Trigonal W3Ta5N8 from first principles

This crystal was derived from W3Mo5N8 (P-3m1; itself made from MoN by substitution) by replacing Mo by Ta.

How was it computed?
PBEsol: plane-wave DFT (VASP), gave the structure
PET-OMat-S: machine-learned potential, relaxed for itself

Computing times, on virtual CPUs of a shared server
Method | k-points | One run
PBEsol (VASP) | 14×14×2 | 2.7 min on 4 CPUs
r2SCAN (VASP) | 14×14×2 | 8.3 min on 16 CPUs
PET-OMat-S | n/a | under 1 s on 1 CPU
One run is the wall time to compute the 16-atom cell from scratch, at fixed geometry with those k-points, plus any analysis of its bands, orbitals and charges, which differs between methods.

The density of states is a broadened average over interpolated bands, and can be 20% or more from the value at the Fermi level itself.

Where are the atoms?
The crystal is trigonal (P-3m1). Its primitive cell in extended XYZ format, in Å:
16
Lattice="2.4929 0 -1.4393 -2.4929 0 -1.4393 0 23.1789 0" pbc="T T T"
N -0.831 21.699 -1.439
N 0.831 1.48 -1.439
N 0.831 4.211 -1.439
N -0.831 18.968 -1.439
N -0.831 10.096 -1.439
N 0.831 13.083 -1.439
N 0.831 15.938 -1.439
N -0.831 7.241 -1.439
Ta 0 17.418 0
Ta 0 8.672 0
Ta 0 14.507 0
Ta 0 11.589 0
Ta 0 5.761 0
W 0 20.325 0
W 0 2.854 0
W 0 0 0

What is known of its stability?
At 0 K, PET-OMat-S finds no imaginary vibration in a supercell of 64 atoms.

What does the calculation predict?
Method | Formation energy (eV/atom) | Volume per atom (Å³) | Bulk modulus (GPa) | Density of states within 0.4 eV of E_F (states/eV per atom)
PBEsol | −0.915 | 10.40 | n/a | 0.28
PET-OMat-S | −0.777 | 10.70 | 339 | n/a

It has no band gap in PBEsol, and the states at the Fermi level are mainly Ta d and W d.